Orthorhombic FeCo2Ni4Au from first principles

FeCo2Ni4Au was derived from FeCo2Ni4Cu (Pmm2; itself made from Ni3Fe by substitution) by replacing Cu by Au.

We optimised the atoms and lattice with plane-wave PBEsol in VASP, keeping the symmetry. We then ran r2SCAN (VASP) on the result. For comparison we relaxed it with the machine-learned potential MACE-MPA-0.

Computing times, on virtual CPUs of a shared server
Method | k-points | One run
PBEsol (VASP) | 11×11×6 | 3 min on 8 CPUs
r2SCAN (VASP) | 11×11×6 | 7.8 min on 16 CPUs
MACE-MPA-0 | n/a | under 1 s on 1 CPU
One run is the wall time to compute the 8-atom cell from scratch, at fixed geometry with those k-points, plus any analysis of its bands, orbitals and charges, which differs between methods.

The density of states is a broadened average over interpolated bands, and can be 20% or more from the value at the Fermi level itself. The spins were started parallel, and another order may lie lower.

The crystal is orthorhombic (Pmm2). Its primitive cell in POSCAR format:
FeCo2Ni4Au
1.0
3.58 0 0
0 3.601 0
0 0 7.0299
Fe Co Ni Au
1 2 4 1
Direct
0 0 0.0022
0 0.5 0.238
0.5 0.5 0.4929
0.5 0.5 0.0011
0.5 0 0.2365
0 0.5 0.7641
0.5 0 0.7643
0 0 0.5009

Formation energy (eV/atom): PBEsol gives 0.042, MACE-MPA-0 gives 0.051
Spin moment per atom (μB): PBEsol gives 1.02, r2SCAN gives 1.15
Volume per atom (Å³): PBEsol gives 11.33, MACE-MPA-0 gives 12.03
Bulk modulus (GPa): MACE-MPA-0 gives 188
Density of states at E_F (states/eV per atom): PBEsol gives 1.02, r2SCAN gives 0.63

It has no band gap in PBEsol, and the states at the Fermi level are mainly Ni d and Co d.

At 0 K, MACE-MPA-0 finds no imaginary vibration in a supercell of 32 atoms. In PBEsol it is unstable against its elements.